Crystal record: TaNbZrN3 (P-6m2)

This crystal was derived from TaNbVN3 (P3m1; itself made from NbN by substitution) by rearranging the V and Nb atoms into a pattern of space group P-6m2, then replacing V by Zr.

How was it computed?
PBE: plane-wave DFT (VASP), gave the structure
MACE-MPA-0: machine-learned potential, relaxed for itself

Computing times, on virtual CPUs of a shared server
Method | k-points | One run
PBE (VASP) | 14×14×2 | 3.4 min on 2 CPUs
MACE-MPA-0 | n/a | under 1 s on 1 CPU
One run is the wall time to compute the 12-atom cell from scratch, at fixed geometry with those k-points, plus any analysis of its bands, orbitals and charges, which differs between methods.

The density of states is a broadened average over interpolated bands, and can be 20% or more from the value at the Fermi level itself.

Where are the atoms?
The crystal is hexagonal (P-6m2). Its primitive cell in POSCAR format:
TaNbZrN3
1.0
3.0064 0 0
-1.5032 2.6036 0
0 0 17.4351
N Zr Nb Ta
6 2 2 2
Direct
0.6667 0.3333 0.9878
0.6667 0.3333 0.5002
0.6667 0.3333 0.1646
0.6667 0.3333 0.6625
0.6667 0.3333 0.3235
0.6667 0.3333 0.8255
0 0 0.4119
0 0 0.0762
0 0 0.9089
0 0 0.5791
0 0 0.244
0 0 0.744

What does the calculation predict?
Property | Method and value
Formation energy (eV/atom) | PBE gives −1.220, MACE-MPA-0 gives −1.176
Volume per atom (Å³) | PBE gives 11.37, MACE-MPA-0 gives 11.34
Bulk modulus (GPa) | MACE-MPA-0 gives 356
Density of states within 0.4 eV of E_F (states/eV per atom) | PBE gives 0.36

It has no band gap in PBE.

What is known of its stability?
At 0 K, MACE-MPA-0 finds no imaginary vibration in a supercell of 48 atoms.